Relaxed structures: PbCdI4

One point defect at a time was put into PbCdI4: Cd vacancy; I vacancy (next to 3 Cd). The perfect cell has 24 atoms. Its lattice was held, and the atoms relaxed.

A neutral Cd vacancy in PbCdI4 (R-3m), 24-atom cell, spin-polarized, relaxed in PBE+D3(BJ):
{"group": "R-3m", "cell": {"a": 8.733, "c": 41.887}, "sites": [["Cd", "9d", 0, 0.5, 0.5], ["I", "6c", 0, 0, 0.1253], ["I", "6c", 0, 0, 0.2854], ["I", "18h", 0.0005, 0.5003, 0.2856], ["I", "18h", 0.0046, 0.5023, 0.8723], ["Pb", "3a", 0, 0, 0], ["Pb", "9e", 0, 0.5, 0]]}

A neutral I vacancy (next to 3 Cd) in PbCdI4 (R-3m), 24-atom cell, spin-polarized, relaxed in PBE+D3(BJ):
{"group": "R3m", "cell": {"a": 8.733, "c": 41.887}, "sites": [["Cd", "3a", 0, 0, 0.4981], ["Cd", "9b", 0.0237, 0.5118, 0.5021], ["I", "3a", 0, 0, 0.2854], ["I", "3a", 0, 0, 0.714], ["I", "3a", 0, 0, 0.8786], ["I", "9b", 0.003, 0.5015, 0.8714], ["I", "9b", 0.0032, 0.5016, 0.7147], ["I", "9b", 0.0036, 0.5018, 0.2857], ["I", "9b", 0.1677, 0.3354, 0.4585], ["Pb", "3a", 0, 0, 0.9996], ["Pb", "9b", 0.001, 0.5005, 0.0002]]}
